Magnetic moments of Ho8CoIn3 (P63mc)

The starting structure is Materials Project mp-1192267.

VASP relaxed the atoms and the lattice in PBE, with PBE PAW potentials (Co, In_d, Ho_3), a 520 eV cutoff, Gaussian smearing of 0.1 eV and 3×3×4 k-points along the computed cell's own vectors. The spins are collinear and spin–orbit coupling is left out, so no moment has an orbital part. An atom's moment is the part within a sphere round it, so the atoms' moments needn't add up to the cell's.

Computing times, on virtual CPUs of a shared server
Method | k-points | Work | Runs | Total CPU time
PBE (VASP) | 3×3×4 | 1 cell of 24 atoms, relaxed | 3 | 4.2 h
A total includes any relaxation, mostly from another method's geometry, and further runs for band edges, spin states, other properties or references, whose cells and meshes can differ.

The 4f electrons of Ho are frozen in the core, as in Ho³⁺, so no computed moment includes theirs. By Hund's rules the free ion has 10 μB, from spin and orbit together, and a crystal's field can lower that. The PBE formation energy is against the pure elements, each relaxed by the same method, and has no fitted corrections. In a test on known compounds, such values lay typically 0.05 eV per atom from measured enthalpies, and over 0.18 in one case of ten. It doesn't show whether the crystal is stable against other compounds.

The crystal is hexagonal, P63mc (No. 186), with a = 10.316 Å, c = 6.983 Å. These and the sites are of the conventional cell, and the computed one has 24 atoms.

Element | Site | Position | Spin moment in PBE, without the 4f electrons of Ho (μB)
Co | 2b | 2/3, 1/3, 0.2825 | 0.00
In | 6c | 0.1629, 0.3258, 0.2521 | 0.00
Ho | 6c | 0.0703, 0.5352, 0.0052 | 0.00
Ho | 6c | 0.3565, 0.1782, 0.2121 | 0.00
Ho | 2b | 1/3, 2/3, 0.3964 | 0.00
Ho | 2a | 0, 0, 0.4919 | 0.00

Property | Method and value
Net spin moment of the 24-atom cell, without the 4f electrons of Ho | PBE gives 0.00 μB
Formation energy | PBE gives −0.361 eV/atom
Volume | PBE gives 26.81 Å³ per atom

In PBE the state given has no atom with a moment of 0.1 μB or more, and no gap or one of under 0.1 eV. Its spins started with sizes of 2.5 μB on Co. The crystal was first relaxed from a start with parallel spins, and one other pattern of signs was then tried at that geometry. That ended with much the same moments as the first. An order that wasn't tried may lie lower. The relaxation kept the symmetry of the atoms and their starting spins. Any distortions of under 0.02 Å were then averaged out.

The measured lattice constant a is 10.2856 Å (Dzevenko et al., 2013; one of 2 reports), while PBE gives 10.316 Å. The measured lattice constant c is 6.903 Å (Dzevenko et al., 2013; one of 2 reports), while PBE gives 6.983 Å.